Relaxed structures: Ga2Al2SbAs3

Hydrostatic pressure was applied to Ga2Al2SbAs3. The atoms and the lattice relaxed at each pressure.

Ga2Al2SbAs3 (Fmm2), at 1 GPa, relaxed in PBEsol (VASP):
{"group": "Fmm2", "cell": {"a": 8.153, "b": 8.154, "c": 11.5}, "sites": [["Al", "8d", 0.2365, 0, 0.9952], ["As", "4a", 0, 0, 0.1258], ["As", "8b", 0.25, 0.25, 0.3751], ["Ga", "8c", 0, 0.2385, 0.2543], ["Sb", "4a", 0, 0, 0.6249]]}

Ga2Al2SbAs3 (Fmm2), at 2 GPa, relaxed in PBEsol (VASP):
{"group": "Fmm2", "cell": {"a": 8.114, "b": 8.117, "c": 11.446}, "sites": [["Al", "8d", 0.2364, 0, 0.9951], ["As", "4a", 0, 0, 0.1259], ["As", "8b", 0.25, 0.25, 0.3751], ["Ga", "8c", 0, 0.2384, 0.2544], ["Sb", "4a", 0, 0, 0.6249]]}

Ga2Al2SbAs3 (Fmm2), at 3 GPa, relaxed in PBEsol (VASP):
{"group": "Fmm2", "cell": {"a": 8.078, "b": 8.083, "c": 11.396}, "sites": [["Al", "8d", 0.2363, 0, 0.9951], ["As", "4a", 0, 0, 0.126], ["As", "8b", 0.25, 0.25, 0.3751], ["Ga", "8c", 0, 0.2384, 0.2544], ["Sb", "4a", 0, 0, 0.6249]]}

Ga2Al2SbAs3 (Fmm2), at 4 GPa, relaxed in PBEsol (VASP):
{"group": "Fmm2", "cell": {"a": 8.045, "b": 8.051, "c": 11.348}, "sites": [["Al", "8d", 0.2361, 0, 0.995], ["As", "4a", 0, 0, 0.126], ["As", "8b", 0.25, 0.25, 0.3751], ["Ga", "8c", 0, 0.2383, 0.2545], ["Sb", "4a", 0, 0, 0.6248]]}
